Relaxed structures: SnSSe

Sheets with different numbers of (100) layers were taken from layered SnSSe, stacked as in the bulk. Indices refer to the conventional cell of the ordered crystal (C2/m). On the hexagonal axes of the simpler crystal in which S and Se aren't told apart, (100) is of the type {0001}. Each sheet stands free in vacuum, and its atoms and in-plane lattice relaxed.

A sheet of SnSSe (C2/m), 1 layer, relaxed in r2SCAN+D3(BJ) (VASP):
6
Lattice="6.4655 0 0 0 3.7424 0 0 0 16.246" pbc="T T F"
Se 2.14 0 6.522
S 5.373 1.871 6.682
Sn 6.43 0 8.122
Sn 3.242 1.871 8.124
S 4.3 0 9.564
Se 1.066 1.871 9.724

A sheet of SnSSe (C2/m), 2 layers, relaxed in r2SCAN+D3(BJ) (VASP):
12
Lattice="6.4687 0 0 0 3.7444 0 0 0 22.1635" pbc="T T F"
Se 2.147 0 6.422
S 5.385 1.872 6.587
Sn 6.441 0 8.029
Sn 3.252 1.872 8.02
S 4.304 0 9.465
Se 1.081 1.872 9.623
Se 5.336 1.872 12.54
S 2.113 0 12.699
Sn 6.445 0 14.135
Sn 3.165 1.872 14.143
S 1.032 1.872 15.577
Se 4.27 0 15.741

A sheet of SnSSe (C2/m), 3 layers, relaxed in r2SCAN+D3(BJ) (VASP):
18
Lattice="6.4689 0 0 0 3.7447 0 0 0 28.081" pbc="T T F"
Se 2.151 0 6.311
S 5.39 1.872 6.475
Sn 6.446 0 7.917
Sn 3.256 1.872 7.909
S 4.309 0 9.353
Se 1.085 1.872 9.512
Se 5.342 1.872 12.44
S 2.122 0 12.603
Sn 6.452 0 14.033
Sn 3.174 1.872 14.048
S 1.035 1.872 15.478
Se 4.284 0 15.641
Se 2.071 0 18.569
S 5.317 1.872 18.728
Sn 6.369 0 20.172
Sn 3.18 1.872 20.164
S 4.236 0 21.606
Se 1.006 1.872 21.77
